Relaxed structures: TiC

In TiC, one C atom in 27 was replaced by B or N. All runs used one cell of 54 atoms, in which the atoms and the lattice relaxed.

B substituting for C in TiC (Fm-3m), 1 in 27, relaxed in PBE (VASP):
{"group": "Fm-3m", "cell": {"a": 13.021}, "sites": [["B", "4b", 0, 0, 0.5], ["C", "24e", 0, 0, 0.1665], ["C", "32f", 0.1668, 0.1668, 0.1668], ["C", "48i", 0, 0.167, 0.333], ["Ti", "4a", 0, 0, 0], ["Ti", "24e", 0, 0, 0.33], ["Ti", "32f", 0.1666, 0.1666, 0.3334], ["Ti", "48h", 0, 0.1669, 0.1669]]}

N substituting for C in TiC (Fm-3m), 1 in 27, relaxed in PBE (VASP):
{"group": "Fm-3m", "cell": {"a": 12.993}, "sites": [["C", "24e", 0, 0, 0.167], ["C", "32f", 0.1666, 0.1666, 0.1666], ["C", "48i", 0, 0.1663, 0.3337], ["N", "4b", 0, 0, 0.5], ["Ti", "4a", 0, 0, 0], ["Ti", "24e", 0, 0, 0.3335], ["Ti", "32f", 0.1667, 0.1667, 0.3333], ["Ti", "48h", 0, 0.1665, 0.1665]]}
